Relaxed structures: MoSiC2

In MoSiC2, one Si atom in 7 was replaced by Ga or Bi. All runs used one cell of 28 atoms, in which the atoms and the lattice relaxed.

MoSiC2 (R3m), relaxed in PBE:
{"group": "R3m", "cell": {"a": 3.113, "c": 16.766}, "sites": [["C", "3a", 0, 0, 0.5072], ["C", "3a", 0, 0, 0.9904], ["Mo", "3a", 0, 0, 0.3792], ["Si", "3a", 0, 0, 0.8732]]}

Ga substituting for Si in MoSiC2 (R3m), 1 in 7, relaxed in PBE:
{"group": "R3", "cell": {"a": 8.33, "c": 16.619}, "sites": [["C", "3a", 0, 0, 0.0002], ["C", "3a", 0, 0, 0.5081], ["C", "9b", 0.0431, 0.8076, 0.1739], ["C", "9b", 0.0542, 0.7979, 0.6565], ["C", "9b", 0.1281, 0.4101, 0.503], ["C", "9b", 0.1367, 0.4327, 0.9918], ["Ga", "3a", 0, 0, 0.8667], ["Mo", "3a", 0, 0, 0.3773], ["Mo", "9b", 0.059, 0.8146, 0.0452], ["Mo", "9b", 0.1614, 0.4498, 0.3811], ["Si", "9b", 0.045, 0.8084, 0.5401], ["Si", "9b", 0.1418, 0.4321, 0.8742]]}

Bi substituting for Si in MoSiC2 (R3m), 1 in 7, relaxed in PBE:
{"group": "R3", "cell": {"a": 8.36, "c": 17.0}, "sites": [["Bi", "3a", 0, 0, 0.1174], ["C", "3a", 0, 0, 0.4936], ["C", "3a", 0, 0, 0.9725], ["C", "9b", 0.0503, 0.2419, 0.681], ["C", "9b", 0.0555, 0.2741, 0.1692], ["C", "9b", 0.1359, 0.7073, 0.4925], ["C", "9b", 0.1533, 0.7292, 0.0101], ["Mo", "3a", 0, 0, 0.6198], ["Mo", "9b", 0.0664, 0.2524, 0.291], ["Mo", "9b", 0.1282, 0.7181, 0.6184], ["Si", "9b", 0.0392, 0.2302, 0.794], ["Si", "9b", 0.1455, 0.7102, 0.126]]}
